Relaxed structures from a DFT study of Ti on Zr's site in ZrO2 (Pca21)

They can include metastable forms and reference structures, such as a clean host or a free molecule. Learned potentials proposed many of the starting structures, and made any amorphous part.

A periodic cell (O64TiZr31), relaxed in r2SCAN:
96
Lattice="10.5722 0 0 5.2861 -10.1442 0 5.2861 0 -10.1948" pbc="T T T"
Ti 10.776 -8.901 -10.17
Zr 13.366 -6.264 -10.183
Zr 18.658 -6.284 -10.167
Zr 10.737 -3.887 -10.19
Zr 16.015 -3.891 -10.193
Zr 8.067 -1.18 -10.183
O 19.993 -9.899 -8.986
O 14.652 -9.964 -8.918
O 12.013 -5.251 -8.901
O 17.298 -5.259 -8.914
O 9.375 -4.894 -8.906
O 14.649 -4.886 -8.907
O 6.722 -0.177 -8.911
O 12.019 -0.176 -8.914
O 11.262 -7.964 -8.46
O 16.571 -7.945 -8.38
O 13.924 -7.264 -8.366
O 6.007 -2.873 -8.38
O 11.292 -2.873 -8.377
O 8.647 -2.193 -8.374
O 13.936 -2.16 -8.372
O 8.627 -7.237 -8.334
Zr 13.049 -8.966 -7.662
Zr 18.356 -8.955 -7.657
Zr 5.139 -1.151 -7.689
Zr 10.425 -6.263 -7.643
Zr 15.699 -6.256 -7.638
Zr 7.774 -3.886 -7.641
Zr 13.063 -3.869 -7.643
Zr 10.421 -1.181 -7.645
O 9.151 -9.957 -6.391
O 14.429 -9.955 -6.376
O 6.496 -5.254 -6.361
O 11.786 -5.248 -6.359
O 9.144 -4.89 -6.36
O 14.424 -4.887 -6.357
O 6.503 -0.181 -6.37
O 11.794 -0.185 -6.36
O 12.487 -7.933 -5.862
O 7.22 -7.953 -5.831
O 9.863 -7.269 -5.825
O 15.145 -7.267 -5.819
O 7.223 -2.884 -5.819
O 12.505 -2.875 -5.825
O 4.58 -2.186 -5.837
O 9.865 -2.192 -5.832
Zr 10.734 -8.964 -5.094
Zr 16.024 -8.963 -5.101
Zr 8.089 -6.259 -5.094
Zr 13.374 -6.258 -5.094
Zr 5.441 -3.876 -5.097
Zr 10.733 -3.882 -5.086
Zr 8.096 -1.184 -5.102
Zr 13.386 -1.183 -5.103
O 9.355 -9.962 -3.822
O 14.649 -9.962 -3.83
O 6.713 -5.263 -3.806
O 12.007 -5.258 -3.811
O 9.36 -4.896 -3.812
O 14.652 -4.895 -3.807
O 6.718 -0.189 -3.82
O 12.006 -0.195 -3.791
O 6 -7.948 -3.29
O 11.284 -7.948 -3.285
O 8.628 -7.272 -3.262
O 13.933 -7.271 -3.262
O 5.999 -2.882 -3.272
O 11.285 -2.884 -3.264
O 3.359 -2.21 -3.29
O 8.646 -2.199 -3.282
Zr 5.136 -6.267 -2.554
Zr 5.115 -1.19 -2.551
Zr 7.742 -8.958 -2.522
Zr 13.062 -8.973 -2.547
Zr 10.408 -6.262 -2.546
Zr 7.773 -3.884 -2.545
Zr 13.053 -3.896 -2.541
Zr 10.409 -1.165 -2.527
O 9.114 -9.983 -1.268
O 14.395 -9.992 -1.298
O 6.488 -5.279 -1.254
O 11.777 -5.263 -1.258
O 3.855 -4.964 -1.254
O 9.132 -4.9 -1.259
O 6.477 -0.184 -1.267
O 1.135 -0.11 -1.211
O 7.189 -7.976 -0.678
O 12.502 -7.953 -0.725
O 4.616 -7.414 -0.674
O 9.841 -7.284 -0.733
O 1.926 -2.869 -0.742
O 7.217 -2.881 -0.728
O 4.558 -2.219 -0.741
O 9.855 -2.211 -0.731
Zr 10.728 -8.966 0.001
Zr 8.105 -1.168 -0.012

A periodic cell (O64TiZr31, charge +2), relaxed in r2SCAN:
96
Lattice="10.5722 0 0 5.2861 -10.1442 0 5.2861 0 -10.1948" pbc="T T T"
Zr 13.415 -6.123 -10.16
Zr 10.72 -3.908 -10.186
Zr 15.998 -3.834 -10.185
Zr 13.357 -1.184 -10.19
Zr 18.503 -6.19 -10.096
Ti 10.747 -9.266 -10.019
O 14.651 -9.954 -8.927
O 19.977 -9.995 -8.919
O 11.969 -5.267 -8.9
O 17.24 -5.211 -8.875
O 9.326 -4.89 -8.902
O 14.615 -4.864 -8.904
O 6.703 -0.208 -8.931
O 12.012 -0.149 -8.91
O 8.682 -7.305 -8.481
O 11.246 -8.043 -8.423
O 16.586 -7.887 -8.435
O 13.907 -7.257 -8.397
O 11.262 -2.874 -8.391
O 8.629 -2.169 -8.373
O 13.902 -2.18 -8.35
O 5.986 -2.877 -8.347
Zr 10.413 -6.296 -7.659
Zr 13.044 -8.942 -7.648
Zr 18.339 -8.945 -7.643
Zr 15.667 -6.252 -7.612
Zr 7.778 -3.854 -7.607
Zr 13.016 -3.87 -7.619
Zr 5.118 -1.221 -7.593
Zr 10.406 -1.179 -7.636
O 9.124 -9.963 -6.372
O 14.419 -9.952 -6.368
O 6.487 -5.247 -6.358
O 9.133 -4.909 -6.362
O 14.402 -4.886 -6.353
O 6.5 -0.179 -6.368
O 11.776 -0.179 -6.361
O 11.761 -5.261 -6.349
O 7.191 -7.928 -5.9
O 12.484 -7.93 -5.852
O 9.832 -7.292 -5.866
O 15.121 -7.261 -5.829
O 7.207 -2.863 -5.808
O 12.475 -2.877 -5.821
O 4.554 -2.187 -5.8
O 9.843 -2.201 -5.828
Zr 10.733 -8.959 -5.105
Zr 16.006 -8.955 -5.112
Zr 8.084 -6.267 -5.11
Zr 13.355 -6.252 -5.078
Zr 5.439 -3.878 -5.104
Zr 10.716 -3.889 -5.078
Zr 8.09 -1.165 -5.09
Zr 13.356 -1.194 -5.102
O 9.34 -9.958 -3.827
O 14.647 -9.947 -3.804
O 12.002 -5.256 -3.787
O 6.714 -5.236 -3.831
O 9.345 -4.895 -3.808
O 14.642 -4.861 -3.811
O 6.704 -0.179 -3.816
O 11.991 -0.193 -3.808
O 6.085 -7.913 -3.387
O 11.308 -7.929 -3.293
O 8.651 -7.288 -3.298
O 6 -2.874 -3.274
O 3.34 -2.193 -3.263
O 14.005 -7.279 -3.24
O 11.292 -2.88 -3.241
O 8.65 -2.163 -3.249
Zr 5.21 -6.222 -2.66
Zr 7.777 -8.996 -2.619
Zr 10.394 -6.257 -2.554
Zr 7.77 -3.854 -2.553
Zr 5.121 -1.187 -2.563
Zr 13.065 -8.956 -2.548
Zr 13.056 -3.9 -2.526
Zr 10.413 -1.161 -2.531
O 9.115 -9.95 -1.272
O 6.522 -5.243 -1.28
O 9.156 -4.835 -1.257
O 6.493 -0.173 -1.262
O 14.458 -9.896 -1.204
O 11.73 -5.249 -1.234
O 3.875 -5.142 -1.242
O 1.207 -0.15 -1.214
O 5.479 -7.613 -0.841
O 9.718 -7.308 -0.756
O 4.552 -2.246 -0.767
O 12.544 -7.906 -0.748
O 6.961 -7.836 -0.748
O 1.95 -2.915 -0.7
O 7.216 -2.881 -0.711
O 9.866 -2.144 -0.704
Zr 10.733 -8.95 -0.001
Zr 2.827 -1.203 -0.011

A periodic cell (O64TiZr31, charge -2, atomic moments summing to 1.7 μB), relaxed in r2SCAN:
96
Lattice="10.5722 0 0 5.2861 -10.1442 0 5.2861 0 -10.1948" pbc="T T T"
Zr 10.728 -3.868 -10.192
Zr 16.03 -3.9 -10.189
Ti 10.804 -8.965 -10.144
O 14.615 -9.954 -8.929
O 19.865 -9.947 -8.908
O 12.001 -5.256 -8.912
O 17.282 -5.271 -8.91
O 9.363 -4.885 -8.911
O 14.641 -4.883 -8.91
O 6.695 -0.259 -8.858
O 11.964 -0.205 -8.929
O 16.563 -7.966 -8.374
O 13.935 -7.27 -8.389
O 5.983 -2.901 -8.356
O 11.281 -2.886 -8.355
O 8.641 -2.207 -8.362
O 13.927 -2.199 -8.371
O 11.31 -7.94 -8.333
O 8.628 -7.243 -8.341
Zr 13.018 -8.959 -7.665
Zr 18.349 -8.98 -7.679
Zr 15.698 -6.26 -7.662
Zr 10.393 -1.18 -7.665
Zr 5.115 -1.148 -7.681
Zr 10.418 -6.271 -7.646
Zr 7.76 -3.895 -7.649
Zr 13.058 -3.887 -7.649
O 14.435 -9.962 -6.382
O 9.152 -9.95 -6.363
O 6.493 -5.265 -6.36
O 11.792 -5.258 -6.359
O 9.138 -4.879 -6.354
O 14.432 -4.884 -6.363
O 11.8 -0.203 -6.383
O 6.496 -0.188 -6.341
O 7.232 -7.955 -5.84
O 12.514 -7.955 -5.805
O 9.875 -7.258 -5.806
O 15.146 -7.266 -5.844
O 7.227 -2.885 -5.812
O 12.514 -2.886 -5.81
O 4.577 -2.193 -5.814
O 9.873 -2.187 -5.828
Zr 10.738 -8.958 -5.083
Zr 16.032 -8.962 -5.132
Zr 8.087 -6.261 -5.091
Zr 13.389 -6.258 -5.094
Zr 5.449 -3.889 -5.088
Zr 10.732 -3.884 -5.092
Zr 8.098 -1.18 -5.103
Zr 13.388 -1.181 -5.1
O 9.363 -9.97 -3.822
O 14.656 -9.948 -3.839
O 12.006 -5.257 -3.818
O 6.74 -5.237 -3.811
O 9.371 -4.886 -3.813
O 14.653 -4.896 -3.806
O 6.727 -0.187 -3.808
O 11.991 -0.18 -3.833
O 11.279 -7.956 -3.262
O 6.001 -7.925 -3.348
O 8.651 -7.269 -3.287
O 13.915 -7.269 -3.282
O 5.993 -2.868 -3.271
O 11.282 -2.878 -3.264
O 3.351 -2.194 -3.27
O 8.647 -2.195 -3.29
Zr 10.411 -6.259 -2.55
Zr 13.074 -8.971 -2.541
Zr 7.725 -8.949 -2.528
Zr 5.121 -6.296 -2.495
Zr 7.774 -3.872 -2.547
Zr 13.05 -3.889 -2.541
Zr 5.123 -1.172 -2.546
Zr 10.426 -1.149 -2.526
O 14.394 -10.024 -1.32
O 9.16 -9.934 -1.276
O 11.793 -5.27 -1.274
O 6.493 -5.224 -1.264
O 3.862 -4.856 -1.26
O 9.141 -4.887 -1.272
O 1.292 -0.261 -1.283
O 6.49 -0.182 -1.269
O 7.228 -7.897 -0.805
O 12.499 -7.972 -0.713
O 9.874 -7.251 -0.725
O 4.541 -7.245 -0.745
O 1.944 -2.905 -0.704
O 7.213 -2.866 -0.725
O 4.57 -2.175 -0.723
O 9.867 -2.212 -0.722
Zr 10.721 -8.96 -0.012
Zr 8.071 -6.262 -0.013
Zr 13.418 -6.283 -0.008
Zr 2.778 -1.152 -0.009
Zr 8.11 -1.16 -0.006

A periodic cell (O64TiZr31, charge -1, atomic moments summing to 0.9 μB), relaxed in r2SCAN:
96
Lattice="10.5722 0 0 5.2861 -10.1442 0 5.2861 0 -10.1948" pbc="T T T"
Ti 10.793 -8.921 -10.157
Zr 13.357 -6.274 -10.188
Zr 18.69 -6.294 -10.183
Zr 10.733 -3.881 -10.192
O 19.919 -9.923 -8.952
O 14.631 -9.957 -8.925
O 17.291 -5.261 -8.91
O 12.014 -5.241 -8.906
O 9.368 -4.882 -8.904
O 14.648 -4.884 -8.906
O 6.706 -0.167 -8.918
O 11.988 -0.192 -8.923
O 16.569 -7.957 -8.375
O 11.302 -7.921 -8.381
O 13.938 -7.26 -8.367
O 6 -2.869 -8.376
O 11.285 -2.876 -8.369
O 8.635 -2.19 -8.368
O 13.928 -2.176 -8.369
O 8.625 -7.237 -8.329
Zr 13.032 -8.952 -7.664
Zr 18.355 -8.969 -7.675
Zr 10.403 -1.179 -7.66
Zr 5.123 -1.141 -7.695
Zr 10.422 -6.267 -7.645
Zr 15.705 -6.258 -7.648
Zr 7.768 -3.888 -7.644
Zr 13.061 -3.875 -7.643
O 9.151 -9.952 -6.379
O 14.434 -9.955 -6.38
O 6.494 -5.255 -6.357
O 11.788 -5.252 -6.359
O 14.429 -4.884 -6.357
O 6.501 -0.185 -6.369
O 11.798 -0.194 -6.376
O 9.137 -4.882 -6.35
O 7.226 -7.957 -5.834
O 12.504 -7.949 -5.824
O 9.871 -7.259 -5.806
O 15.149 -7.265 -5.827
O 7.222 -2.884 -5.816
O 12.508 -2.882 -5.815
O 4.579 -2.188 -5.833
O 9.868 -2.189 -5.833
Zr 10.734 -8.964 -5.093
Zr 16.027 -8.964 -5.117
Zr 8.085 -6.264 -5.09
Zr 13.383 -6.256 -5.093
Zr 5.444 -3.879 -5.091
Zr 10.73 -3.883 -5.088
Zr 8.097 -1.184 -5.105
Zr 13.388 -1.184 -5.105
O 9.358 -9.97 -3.824
O 14.651 -9.958 -3.84
O 6.723 -5.256 -3.804
O 12.005 -5.26 -3.814
O 9.365 -4.898 -3.808
O 14.654 -4.902 -3.803
O 6.72 -0.189 -3.819
O 11.996 -0.188 -3.819
O 11.277 -7.96 -3.272
O 5.997 -7.943 -3.307
O 8.633 -7.274 -3.265
O 13.919 -7.27 -3.269
O 5.995 -2.881 -3.27
O 11.282 -2.885 -3.262
O 3.353 -2.205 -3.283
O 8.646 -2.204 -3.294
Zr 7.734 -8.964 -2.523
Zr 13.068 -8.975 -2.541
Zr 5.12 -6.289 -2.513
Zr 10.408 -6.268 -2.543
Zr 7.773 -3.881 -2.542
Zr 13.051 -3.895 -2.539
Zr 5.12 -1.187 -2.549
Zr 10.414 -1.16 -2.523
O 9.142 -9.963 -1.275
O 14.392 -10.011 -1.32
O 6.493 -5.264 -1.255
O 11.784 -5.271 -1.266
O 3.856 -4.91 -1.255
O 9.132 -4.901 -1.26
O 1.226 -0.206 -1.257
O 6.48 -0.187 -1.272
O 7.218 -7.966 -0.723
O 12.495 -7.966 -0.718
O 4.564 -7.323 -0.695
O 9.856 -7.268 -0.722
O 1.939 -2.897 -0.72
O 7.214 -2.875 -0.727
O 4.562 -2.199 -0.731
O 9.858 -2.218 -0.727
Zr 10.726 -8.965 -0.007
Zr 10.737 -3.898 0.001
Zr 2.772 -1.169 -0.009
Zr 8.11 -1.159 -0.014

A periodic cell (O128TiZr63), relaxed in r2SCAN:
192
Lattice="0 10.1442 10.1948 0 10.1442 -10.1948 -10.5722 10.1442 0" pbc="T T T"
O -1.153 10.396 -8.987
O -3.855 15.023 -8.919
O -6.502 15.401 -8.913
O -9.14 20.114 -8.913
O -7.223 18.102 -8.369
O -1.955 13.053 -8.334
Zr -0.154 8.995 -7.689
Zr -2.796 11.333 -7.658
Zr -5.452 14.03 -7.644
Zr -8.093 16.402 -7.645
O -1.424 10.333 -6.394
O -4.073 15.03 -6.368
O -6.719 15.399 -6.362
O -9.356 20.106 -6.373
O -8.658 22.494 -5.858
O -0.707 7.958 -5.833
O -3.354 12.331 -5.822
O -5.999 13.024 -5.814
O -0.708 13.019 -5.831
O -8.638 17.404 -5.817
O -3.353 17.405 -5.825
O -5.995 18.097 -5.822
Zr -2.476 8.959 -5.111
Zr -5.125 11.322 -5.096
Zr -7.774 14.028 -5.092
Zr -2.484 14.029 -5.104
Zr -10.418 16.411 -5.098
Zr -5.125 16.397 -5.098
Zr -7.768 19.104 -5.105
Zr -10.411 21.469 -5.106
O -1.207 5.248 -3.806
O -3.858 9.951 -3.82
O -6.503 10.331 -3.811
O -1.218 10.324 -3.83
O -9.152 15.023 -3.807
O -3.858 15.027 -3.817
O -6.503 15.398 -3.815
O -1.217 15.398 -3.817
O -9.148 20.099 -3.823
O -3.861 20.099 -3.82
O -6.506 20.472 -3.82
O -9.147 25.173 -3.817
O -1.934 7.938 -3.283
O -4.581 12.333 -3.271
O -7.234 13.025 -3.254
O -1.935 13.019 -3.278
O -9.864 17.404 -3.269
O -4.582 17.405 -3.274
O -7.226 18.091 -3.275
O -1.936 18.099 -3.279
O -9.864 22.477 -3.28
O -7.227 23.166 -3.28
Zr -0.15 3.872 -2.551
Zr -0.168 8.953 -2.556
Zr -2.809 11.325 -2.556
Zr -0.165 14.03 -2.552
Zr -5.453 19.103 -2.553
Zr -8.095 21.47 -2.552
Zr -2.798 6.24 -2.539
Zr -5.452 8.953 -2.549
Zr -8.114 11.333 -2.52
Zr -5.453 14.029 -2.548
Zr -8.091 16.396 -2.549
Zr -2.806 16.405 -2.549
O -1.425 5.178 -1.253
O -4.078 9.957 -1.268
O -6.733 10.321 -1.264
O -1.432 10.321 -1.275
O -9.364 15.005 -1.258
O -4.078 15.028 -1.264
O -6.72 15.395 -1.265
O -1.433 15.397 -1.267
O -9.365 20.095 -1.27
O -4.093 20.108 -1.272
O -6.725 20.471 -1.268
O -9.361 25.178 -1.268
O -0.672 2.732 -0.669
O -3.345 7.25 -0.722
O -0.719 7.928 -0.737
O -5.995 7.953 -0.718
O -8.671 12.312 -0.675
O -3.355 12.335 -0.726
O -6.012 13.01 -0.726
O -0.713 13.022 -0.725
O -8.641 17.397 -0.723
O -3.357 17.416 -0.729
O -6.004 18.093 -0.727
O -0.718 18.084 -0.728
O -8.644 22.478 -0.727
O -3.355 22.478 -0.72
O -6.002 23.167 -0.726
O -8.648 27.576 -0.741
Zr -2.49 3.86 0.025
Zr -5.13 6.255 -0.005
Zr -7.785 8.973 0.008
Zr -2.484 8.954 -0.005
Zr -5.124 11.326 0
Ti -10.364 11.385 0.031
Zr -7.774 14.023 0.008
Zr -2.485 14.033 0
Zr -10.409 16.39 0.002
Zr -5.123 16.402 -0.001
Zr -7.771 19.099 -0.001
Zr -2.47 19.128 -0.017
Zr -10.414 21.471 -0.003
Zr -5.132 21.471 -0.002
Zr -7.772 24.177 -0.002
Zr -10.412 26.548 -0.003
O -1.203 5.249 1.285
O -3.857 9.956 1.279
O -6.497 10.334 1.281
O -1.218 10.325 1.273
O -9.142 15.028 1.286
O -3.853 15.038 1.285
O -6.499 15.4 1.283
O -1.216 15.412 1.285
O -9.146 20.101 1.282
O -3.847 20.112 1.278
O -6.5 20.471 1.28
O -9.146 25.176 1.283
O -9.883 12.322 1.741
O -4.577 7.259 1.824
O -1.932 7.947 1.818
O -4.577 12.338 1.822
O -7.225 13.029 1.832
O -1.934 13.027 1.825
O -9.863 17.407 1.821
O -4.574 17.411 1.827
O -7.219 18.096 1.825
O -1.929 18.134 1.825
O -9.866 22.478 1.825
O -4.579 22.483 1.821
O -7.223 23.167 1.824
O -9.858 27.563 1.817
Zr -0.155 3.877 2.544
Zr -2.802 6.253 2.548
Zr -5.445 8.957 2.546
Zr -0.162 8.958 2.546
Zr -8.093 11.323 2.531
Zr -2.804 11.328 2.546
Zr -0.162 14.034 2.55
Zr -2.798 16.418 2.547
Zr -5.444 19.106 2.55
Zr -8.091 21.471 2.548
Zr -5.444 14.037 2.552
Zr -8.091 16.402 2.552
O -1.426 5.255 3.828
O -4.072 9.961 3.826
O -6.717 10.332 3.822
O -1.427 10.331 3.821
O -9.362 15.033 3.83
O -4.069 15.035 3.832
O -6.714 15.405 3.832
O -1.43 15.405 3.834
O -9.357 20.099 3.837
O -4.066 20.102 3.824
O -6.712 20.474 3.83
O -9.363 25.177 3.834
O -0.712 7.953 4.366
O -3.352 12.337 4.374
O -5.997 13.027 4.375
O -0.712 13.024 4.376
O -8.637 17.41 4.377
O -3.352 17.41 4.372
O -5.994 18.098 4.378
O -8.638 22.478 4.369
Zr -2.481 8.96 5.093
Zr -5.127 11.329 5.097
Zr -7.772 14.033 5.09
Zr -2.48 14.032 5.101
Zr -10.413 16.406 5.102
Zr -5.122 16.401 5.101
Zr -7.767 19.108 5.103
Zr -10.411 21.471 5.094
O -1.216 10.334 6.365
O -3.853 15.028 6.383
O -6.502 15.399 6.376
O -9.143 20.099 6.406
O -4.583 12.336 6.919
O -1.926 13.026 6.941
O -9.869 17.412 6.926
O -4.572 17.397 6.932
O -7.215 18.092 6.918
O -9.859 22.487 6.905
Zr -2.799 11.319 7.647
Zr -5.45 14.029 7.644
Zr -8.099 16.403 7.639
Zr -0.169 8.985 7.669
O -1.462 10.303 8.897
O -4.077 15.023 8.931
O -6.722 15.403 8.927
O -9.435 20.183 8.983

A periodic cell (O128TiZr63, charge +2), relaxed in r2SCAN:
192
Lattice="0 10.1442 10.1948 0 10.1442 -10.1948 -10.5722 10.1442 0" pbc="T T T"
O -1.152 10.284 -8.911
O -3.888 15.067 -8.879
O -6.506 15.4 -8.91
O -9.161 20.064 -8.933
O -1.879 12.981 -8.468
O -7.221 18.093 -8.394
Zr -8.085 16.389 -7.656
Zr -0.152 8.892 -7.596
Zr -2.793 11.336 -7.631
Zr -5.464 14.033 -7.633
O -1.435 10.309 -6.372
O -4.078 15.038 -6.356
O -6.721 15.395 -6.36
O -9.35 20.101 -6.378
O -3.366 12.345 -5.856
O -0.733 12.991 -5.872
O -8.656 22.497 -5.863
O -0.715 7.947 -5.803
O -6.001 13.017 -5.832
O -8.645 17.419 -5.842
O -3.344 17.407 -5.797
O -5.996 18.095 -5.83
Zr -2.496 8.953 -5.09
Zr -5.125 11.325 -5.108
Zr -7.768 14.007 -5.116
Zr -2.488 14.035 -5.102
Zr -10.395 16.4 -5.12
Zr -5.131 16.402 -5.089
Zr -7.758 19.111 -5.108
Zr -10.414 21.461 -5.107
O -1.192 5.279 -3.813
O -3.868 9.957 -3.819
O -6.514 10.332 -3.831
O -1.219 10.32 -3.822
O -9.131 15.043 -3.839
O -3.863 15.022 -3.813
O -6.503 15.388 -3.814
O -1.221 15.393 -3.823
O -9.142 20.1 -3.829
O -3.843 20.104 -3.813
O -6.488 20.478 -3.823
O -9.144 25.17 -3.826
O -1.94 7.936 -3.269
O -4.578 12.334 -3.287
O -7.214 13.006 -3.289
O -1.932 13.009 -3.295
O -9.844 17.407 -3.285
O -4.573 17.405 -3.264
O -7.201 18.111 -3.276
O -9.855 22.48 -3.298
O -7.203 23.16 -3.281
O -1.924 18.107 -3.248
Zr -0.06 3.916 -2.663
Zr -0.164 8.95 -2.563
Zr -5.442 8.952 -2.57
Zr -8.082 11.29 -2.625
Zr -5.451 14.026 -2.558
Zr -0.163 14.019 -2.556
Zr -8.073 16.433 -2.556
Zr -2.801 16.394 -2.558
Zr -5.427 19.119 -2.55
Zr -8.086 21.465 -2.558
Zr -2.781 6.234 -2.517
Zr -2.807 11.326 -2.548
O -4.085 9.947 -1.268
O -1.435 10.304 -1.269
O -6.748 10.35 -1.28
O -9.319 15.048 -1.291
O -4.073 15.015 -1.262
O -6.674 15.442 -1.268
O -1.427 15.398 -1.271
O -9.358 20.086 -1.275
O -4.032 20.117 -1.265
O -6.696 20.483 -1.275
O -9.359 25.165 -1.278
O -1.392 4.997 -1.25
O -0.736 7.876 -0.768
O -8.916 12.469 -0.752
O -10.381 12.688 -0.831
O -6.152 12.972 -0.754
O -3.327 7.22 -0.697
O -5.985 7.971 -0.737
O -3.405 12.35 -0.742
O -0.731 13.003 -0.744
O -8.624 17.4 -0.709
O -3.336 17.405 -0.728
O -5.974 18.117 -0.719
O -0.697 18.101 -0.709
O -8.635 22.473 -0.736
O -3.225 22.506 -0.731
O -5.957 23.167 -0.724
O -8.645 27.554 -0.741
Zr -5.153 6.28 0.009
Zr -7.75 8.938 -0.023
Zr -2.489 8.953 -0.001
Zr -5.137 11.322 -0.004
Zr -2.484 14.029 -0.002
Zr -7.714 14.164 0.027
Zr -10.406 16.382 0.004
Zr -5.094 16.423 -0.008
Zr -7.752 19.107 -0.006
Zr -2.467 19.092 0
Zr -10.409 21.464 -0.01
Zr -5.091 21.474 -0.002
Zr -7.763 24.166 -0.011
Zr -10.411 26.522 -0.01
Zr -2.612 3.95 0.094
Ti -10.387 11.015 0.181
O -1.23 5.247 1.284
O -3.867 9.963 1.272
O -6.521 10.334 1.271
O -1.214 10.316 1.272
O -9.158 15.013 1.287
O -3.863 15.027 1.288
O -6.509 15.42 1.274
O -1.216 15.394 1.277
O -9.136 20.095 1.272
O -3.812 20.125 1.289
O -6.464 20.478 1.267
O -9.141 25.161 1.267
O -4.577 7.28 1.833
O -1.93 7.959 1.822
O -9.89 12.236 1.762
O -4.587 12.336 1.814
O -7.237 13.037 1.802
O -1.934 13.015 1.816
O -9.868 17.397 1.812
O -4.564 17.413 1.817
O -7.219 18.108 1.841
O -1.932 18.094 1.836
O -9.861 22.469 1.812
O -4.527 22.526 1.785
O -7.205 23.159 1.812
O -9.865 27.521 1.829
Zr -0.147 3.844 2.532
Zr -5.453 8.972 2.549
Zr -0.155 8.958 2.545
Zr -8.09 11.342 2.544
Zr -2.802 11.323 2.543
Zr -0.157 14.021 2.539
Zr -5.434 19.102 2.546
Zr -8.08 21.463 2.53
Zr -2.795 6.292 2.585
Zr -5.441 14.028 2.56
Zr -8.099 16.415 2.564
Zr -2.802 16.389 2.552
O -1.425 5.231 3.821
O -4.064 9.959 3.83
O -6.712 10.337 3.825
O -1.42 10.329 3.828
O -9.364 15.023 3.822
O -4.064 15.021 3.844
O -6.711 15.4 3.825
O -1.424 15.394 3.833
O -9.345 20.084 3.827
O -4.07 20.107 3.829
O -6.705 20.466 3.819
O -9.35 25.166 3.819
O -8.63 22.465 4.33
O -0.714 7.938 4.362
O -3.338 12.339 4.373
O -5.994 13.018 4.366
O -0.7 13.026 4.374
O -8.641 17.395 4.373
O -3.353 17.404 4.37
O -5.987 18.091 4.379
Zr -2.468 8.965 5.108
Zr -5.108 11.33 5.102
Zr -7.765 14.033 5.091
Zr -2.467 14.024 5.109
Zr -10.418 16.388 5.093
Zr -5.111 16.396 5.107
Zr -7.756 19.086 5.076
Zr -10.402 21.464 5.07
O -1.191 10.326 6.394
O -3.828 15.024 6.404
O -6.492 15.396 6.376
O -9.136 20.079 6.386
O -9.777 22.505 6.81
O -4.524 12.345 6.926
O -9.864 17.406 6.921
O -4.549 17.395 6.94
O -7.207 18.091 6.915
O -1.834 13.008 6.957
Zr -2.758 11.324 7.648
Zr -5.44 14.027 7.642
Zr -8.094 16.392 7.633
Zr -0.151 8.956 7.667
O -6.723 15.403 8.928
O -1.369 10.37 8.994
O -4.1 15.045 8.954
O -9.364 20.15 8.977
